Relaxed structures: SrPd4Bi2

Films of SrPd4Bi2 were cut with (001) or (100) faces. Each has the bulk's composition, and bare surfaces. Indices refer to the conventional cell of the ordered crystal (P42/mnm). The in-plane lattice was held at the bulk's, and all atoms relaxed.

SrPd4Bi2 (P42/mnm), relaxed in PBEsol:
{"group": "P4_2/mnm", "cell": {"a": 8.172, "c": 4.352}, "sites": [["Bi", "4f", 0.2158, 0.7842, 0.5], ["Pd", "8i", 0.0949, 0.3591, 0.5], ["Sr", "2a", 0, 0, 0]]}

The (001) surface of SrPd4Bi2 (P42/mnm), 10.9 Å film, relaxed in r2SCAN:
35
Lattice="8.3098 0 0 0 8.3098 0 0 0 21.7059" pbc="T T F"
Sr 4.155 4.155 6.34
Bi 6.461 1.849 6.365
Bi 1.849 6.461 6.365
Pd 2.906 0.688 6.755
Pd 0.688 2.906 6.755
Pd 7.622 5.404 6.755
Pd 5.404 7.622 6.755
Sr 0 0 8.495
Pd 4.952 1.249 8.691
Bi 2.412 2.412 8.705
Pd 7.061 3.358 8.691
Pd 1.249 4.952 8.691
Bi 5.898 5.898 8.705
Pd 3.358 7.061 8.691
Pd 2.989 0.768 10.853
Bi 6.564 1.746 10.853
Pd 0.768 2.989 10.853
Sr 4.155 4.155 10.853
Pd 7.541 5.321 10.853
Bi 1.746 6.564 10.853
Pd 5.321 7.541 10.853
Pd 4.952 1.249 13.015
Bi 2.412 2.412 13
Pd 7.061 3.358 13.015
Pd 1.249 4.952 13.015
Bi 5.898 5.898 13
Pd 3.358 7.061 13.015
Sr 0 0 13.211
Pd 2.906 0.688 14.951
Pd 0.688 2.906 14.951
Pd 7.622 5.404 14.951
Pd 5.404 7.622 14.951
Bi 6.461 1.849 15.341
Bi 1.849 6.461 15.341
Sr 4.155 4.155 15.366

The (001) surface of SrPd4Bi2 (P42/mnm), 10.9 Å film, relaxed in PBEsol:
35
Lattice="8.1718 0 0 0 8.1718 0 0 0 21.7059" pbc="T T F"
Bi 6.37 1.802 6.35
Sr 4.086 4.086 6.319
Bi 1.802 6.37 6.35
Pd 2.876 0.722 6.72
Pd 0.722 2.876 6.72
Pd 7.45 5.296 6.72
Pd 5.296 7.45 6.72
Sr 0 0 8.52
Pd 4.9 1.186 8.677
Bi 2.393 2.393 8.707
Pd 6.986 3.272 8.677
Pd 1.186 4.9 8.677
Bi 5.779 5.779 8.707
Pd 3.272 6.986 8.677
Pd 2.953 0.779 10.853
Bi 6.459 1.713 10.853
Pd 0.779 2.953 10.853
Sr 4.086 4.086 10.853
Pd 7.393 5.219 10.853
Bi 1.713 6.459 10.853
Pd 5.219 7.393 10.853
Pd 4.9 1.186 13.029
Bi 2.393 2.393 12.999
Pd 6.986 3.272 13.029
Pd 1.186 4.9 13.029
Bi 5.779 5.779 12.999
Pd 3.272 6.986 13.029
Sr 0 0 13.186
Pd 2.876 0.722 14.986
Pd 0.722 2.876 14.986
Pd 7.45 5.296 14.986
Pd 5.296 7.45 14.986
Bi 6.37 1.802 15.356
Sr 4.086 4.086 15.386
Bi 1.802 6.37 15.356

The (100) surface of SrPd4Bi2 (P42/mnm), 12.3 Å film, relaxed in r2SCAN:
21
Lattice="8.3098 0 0 0 4.3465 0 0 0 24.698" pbc="T T F"
Bi 6.71 0 6.218
Sr 3.187 2.173 7.423
Pd 7.253 2.173 7.695
Pd 0.598 0 8.012
Pd 5.256 0 8.503
Pd 0.77 2.173 9.767
Bi 2.601 0 9.989
Bi 6.252 2.173 10.213
Pd 5.041 0 11.323
Pd 2.916 2.173 11.638
Sr 0 0 12.349
Pd 5.394 2.173 13.06
Pd 3.268 0 13.375
Bi 2.058 2.173 14.485
Bi 5.709 0 14.709
Pd 7.54 2.173 14.931
Pd 3.054 0 16.195
Pd 7.712 0 16.686
Pd 1.057 2.173 17.003
Sr 5.123 2.173 17.275
Bi 1.6 0 18.48

The (100) surface of SrPd4Bi2 (P42/mnm), 12.3 Å film, relaxed in PBEsol:
21
Lattice="8.1718 0 0 0 4.352 0 0 0 24.698" pbc="T T F"
Bi 6.64 0 6.241
Sr 3.156 2.176 7.499
Pd 7.097 2.176 7.719
Pd 0.524 0 8.111
Pd 5.221 0 8.551
Pd 0.781 2.176 9.757
Bi 2.586 0 10.007
Bi 6.152 2.176 10.241
Pd 4.99 0 11.359
Pd 2.883 2.176 11.628
Sr 0 0 12.349
Pd 5.288 2.176 13.07
Pd 3.182 0 13.339
Bi 2.02 2.176 14.457
Bi 5.586 0 14.691
Pd 7.39 2.176 14.941
Pd 2.95 0 16.147
Pd 7.648 0 16.587
Pd 1.074 2.176 16.979
Sr 5.016 2.176 17.199
Bi 1.532 0 18.457
